Crystal record: BaReSbBi (I4/mmm)

This crystal was modelled from CaReSbBi (I4/mmm; itself made from BaMnSb2 by substitution) by replacing Ca by Li, then replacing Li by Ba.

Structure relaxed by PBEsol in the program VASP. Also run on that structure: r2SCAN (VASP). Relaxed separately: the machine-learned potential MACE-MPA-0.

Computing times, on virtual CPUs of a shared server
Method | k-points | One run
PBEsol (VASP) | 8×8×8 | 2.7 min on 4 CPUs
r2SCAN (VASP) | 8×8×8 | 4.9 min on 6 CPUs
MACE-MPA-0 | n/a | under 1 s on 1 CPU
One run is the wall time to compute the 8-atom cell from scratch, at fixed geometry with those k-points, plus any analysis of its bands, orbitals and charges, which differs between methods.

A machine-learned potential finds that this structure, once disturbed, distorts and gains at least 134 meV per atom. The density of states is a broadened average over interpolated bands, and can be 20% or more from the value at the Fermi level itself.

Property | Method and value
Formation energy (eV/atom) | PBEsol gives −0.010, MACE-MPA-0 gives −0.009
Volume per atom (Å³) | PBEsol gives 28.13, MACE-MPA-0 gives 29.72
Density of states at E_F (states/eV per atom) | PBEsol gives 0.67, r2SCAN gives 0.56

It has no band gap in PBEsol, and the states at the Fermi level are mainly Re d. With 10×10×10 k-points in place of 8×8×8, PBEsol gives a density of states at E_F of 0.73 states/eV per atom.

At 0 K, MACE-MPA-0 finds it unstable, with imaginary vibration at the zone centre (down to 99i cm⁻¹).

The crystal is tetragonal (I4/mmm). Its primitive cell in POSCAR format:
BaReSbBi
1.0
0 -4.2669 0
-4.2669 0 0
2.1335 -2.1335 -12.3613
Ba Sb Re Bi
2 2 2 2
Direct
0.8887 0.1113 0.2225
0.1113 0.8887 0.7775
0 0.5 0
0.5 0 0
0.25 0.25 0.5
0.75 0.75 0.5
0.6794 0.3206 0.6411
0.3206 0.6794 0.3589